Relaxed structures: Co4PdNi

Films of Co4PdNi with (110) faces were cut to different thicknesses. Each has the bulk's composition, and bare surfaces. Indices refer to the conventional cell of the ordered crystal (Amm2). The in-plane lattice was held at the bulk's, and all atoms relaxed.

The (110) surface of Co4PdNi (Amm2), 4.3 Å film, spin-polarized, relaxed in PBEsol:
24
Lattice="13.1032 0 0 0 4.7689 0 0 0 16.2249" pbc="T T F"
Pd 4.987 0.804 6.536
Co 9.295 0.915 6.579
Ni 5.826 3.198 6.722
Co 10.264 3.445 6.653
Co 0.929 0.452 6.763
Co 1.473 2.867 6.801
Pd 11.682 1.264 7.193
Co 8.019 3.873 7.416
Co 7.253 1.476 7.495
Co 3.546 3.564 7.564
Ni 12.448 3.627 7.562
Co 2.897 1.178 7.755
Co 9.449 2.205 8.47
Co 0.701 1.908 8.73
Ni 5.896 4.525 8.663
Co 10.098 4.588 8.661
Co 1.468 4.279 8.809
Pd 5.131 2.119 9.032
Co 8.025 0.516 9.424
Ni 12.378 0.185 9.503
Co 7.481 2.931 9.462
Co 2.744 2.468 9.645
Co 3.713 4.707 9.572
Pd 11.538 2.579 9.689

The (110) surface of Co4PdNi (Amm2), 5.4 Å film, spin-polarized, relaxed in PBEsol:
30
Lattice="13.1032 0 0 0 4.7689 0 0 0 17.2998" pbc="T T F"
Pd 5.06 0.741 6.387
Ni 5.951 3.184 6.629
Co 0.867 0.607 6.655
Co 9.352 0.702 6.692
Co 1.452 3.021 6.693
Co 10.092 3.152 6.685
Pd 11.69 1.366 7.372
Co 7.317 1.331 7.543
Co 3.549 3.748 7.518
Co 2.864 1.332 7.636
Ni 12.404 3.751 7.58
Co 8.001 3.719 7.652
Co 0.748 2.03 8.65
Pd 5.071 2.03 8.65
Co 9.401 2.03 8.65
Co 1.505 4.414 8.65
Ni 5.858 4.414 8.65
Co 10.215 4.414 8.65
Co 8.001 0.341 9.648
Ni 12.404 0.309 9.72
Co 2.864 2.728 9.664
Co 3.549 0.312 9.782
Co 7.317 2.729 9.757
Pd 11.69 2.694 9.928
Co 10.092 0.908 10.615
Co 1.452 1.039 10.607
Co 9.352 3.358 10.608
Co 0.867 3.453 10.645
Ni 5.951 0.876 10.671
Pd 5.06 3.319 10.913

The (110) surface of Co4PdNi (Amm2), 6.4 Å film, spin-polarized, relaxed in PBEsol:
36
Lattice="13.1032 0 0 0 4.7689 0 0 0 18.3748" pbc="T T F"
Pd 5.034 0.78 6.458
Co 0.96 0.493 6.683
Co 9.337 0.809 6.694
Co 1.425 2.912 6.744
Ni 5.914 3.22 6.659
Co 10.153 3.264 6.727
Pd 11.744 1.346 7.225
Co 3.502 3.696 7.501
Ni 12.435 3.746 7.525
Co 7.284 1.412 7.552
Co 7.988 3.826 7.576
Co 2.889 1.277 7.683
Co 9.365 2.15 8.638
Co 0.759 1.928 8.689
Pd 5.06 2.137 8.737
Co 1.483 4.326 8.741
Ni 5.853 4.52 8.688
Co 10.192 4.581 8.662
Co 8.035 0.41 9.633
Pd 11.612 2.599 9.638
Co 3.64 0.155 9.713
Ni 12.405 0.216 9.687
Co 2.813 2.586 9.736
Co 7.311 2.809 9.686
Co 9.441 3.459 10.692
Co 1.437 0.91 10.799
Ni 5.884 0.99 10.849
Co 0.732 3.324 10.823
Co 10.054 1.04 10.873
Pd 5.192 3.39 11.15
Co 3.601 1.472 11.647
Co 7.977 1.824 11.631
Ni 12.466 1.516 11.716
Co 2.785 3.928 11.681
Co 7.511 4.244 11.692
Pd 11.586 3.957 11.917
